Trigonal Nb2SSeTe2 from first principles

This crystal was built from Mo2SSeTe2 (P3m1; itself made from MoTe2 by substitution) by replacing Mo by Nb.

We optimised the atoms and lattice with plane-wave rev-vdW-DF2 in VASP, keeping the symmetry.

Computing times, on virtual CPUs of a shared server
Method | k-points | One run
rev-vdW-DF2 (VASP) | 13×13×3 | not given
r2SCAN (GPAW) | 13×13×3 | 3.6 min on 4 CPUs
One run is the wall time to compute the 6-atom cell from scratch, at fixed geometry with those k-points, plus any analysis of its bands, orbitals and charges, which differs between methods.

The density of states is a broadened average over interpolated bands, and can be 20% or more from the value at the Fermi level itself. The orbitals' densities at the program's own Fermi level add up to more than the rev-vdW-DF2 density of states. Two such values in three are over 10% too low, and some by half. The formation energy's elemental references include the S8 molecule.

data_Nb2SSeTe2
_symmetry_space_group_name_H-M 'P3m1'
_symmetry_Int_Tables_number 156
_cell_length_a 3.527
_cell_length_b 3.527
_cell_length_c 13.26
_cell_angle_alpha 90
_cell_angle_beta 90
_cell_angle_gamma 120
loop_
_atom_site_label
_atom_site_fract_x
_atom_site_fract_y
_atom_site_fract_z
S1 0 0 0.8718
Se1 0.3333 0.6667 0.378
Nb1 0 0 0.2565
Nb2 0.3333 0.6667 0.7653
Te1 0 0 0.6181
Te2 0.3333 0.6667 0.1104

Property | rev-vdW-DF2
Formation energy (eV/atom) | −0.725
Volume per atom (Å³) | 23.81
Density of states within 0.4 eV of E_F (states/eV per atom) | 0.77

It has no band gap in rev-vdW-DF2, and the states at the Fermi level are mainly Nb d.